Crystal record: CoPt3Si8 (Pm-3m)

This crystal was modelled from CoSi2 (Fm-3m) by replacing 75% of the Co by Pt in an ordered pattern.

Method
The DFT code relaxed the cell in r2SCAN, with the DFT code's soft PAW datasets, plane waves to 500 eV, Gaussian smearing of 0.1 eV. A copy was also relaxed with the hybrid HSE06, PBEsol and the machine-learned potential PET-OMat-S.

Computing times, on virtual CPUs of a shared AMD EPYC server
Method | k-points | One run
r2SCAN | 6×6×6 | 33 s on 1 CPU
PBEsol | 6×6×6 | 20 s on 1 CPU
r2SCAN (second run) | 6×6×6 | 15 s on 1 CPU
HSE06 | 6×6×6 | 44 s on 6 CPUs
HISS | 6×6×6 | 43 s on 6 CPUs
PET-OMat-S | n/a | under 1 s on 1 CPU
PBEsol+DMFT (w2dynamics) | 8×8×8 | not given
One run is the wall time to compute the 12-atom cell from scratch, at fixed geometry with those k-points, plus any analysis of its bands, orbitals and charges, which differs between methods. DMFT's k-points and times are for primitive cells, which can have fewer atoms, and one run covers its bands and all the iterations of its loop.

The properties listed below are for a state with no moment on Co. HSE06 tends to make a metal's bands too wide and its moments too large, so a GGA is often nearer to measurement. The density of states is a broadened average over interpolated bands, and can be 20% or more from the value at the Fermi level itself.

Structure
Cubic, Pm-3m (No. 221), with a = 5.647 Å
Si 8g (0.261, 0.261, 0.261)
Pt 3d (0, 0, 1/2)
Co 1b (1/2, 1/2, 1/2)

Properties
Property | r2SCAN | HSE06 | PBEsol | PET-OMat-S
Formation energy (eV/atom) | −0.441 | −0.477 | −0.536 | −0.448
Volume per atom (Å³) | 15.01 | 14.89 | 14.97 | 15.39
Bulk modulus (GPa) | n/a | 180 | 175 | 155
Density of states within 0.4 eV of E_F (states/eV per atom) | 0.16 | 0.14 | 0.19 | n/a
Shear modulus (GPa) | n/a | 40 | n/a | 27
Debye temperature from elasticity (K) | n/a | 304 | n/a | 252

It has no band gap in r2SCAN, and the states at the Fermi level are mainly Si p and Si s. It has none in HSE06 or HISS either. Dynamical mean-field theory (PBEsol+DMFT in w2dynamics; U = 7.3 eV and J = 0.88 eV on Co d) describes the paramagnet at 600 K. Such results depend on U and J. The paramagnet is a Fermi liquid. It has a mass enhancement of 1.0 and no large unscreened d moment.

Stability
At 0 K, r2SCAN finds no imaginary vibration at the zone centre. Its r2SCAN energy of mixing from CoSi2 and PtSi2 in the Fm-3m structure is −16 meV/atom.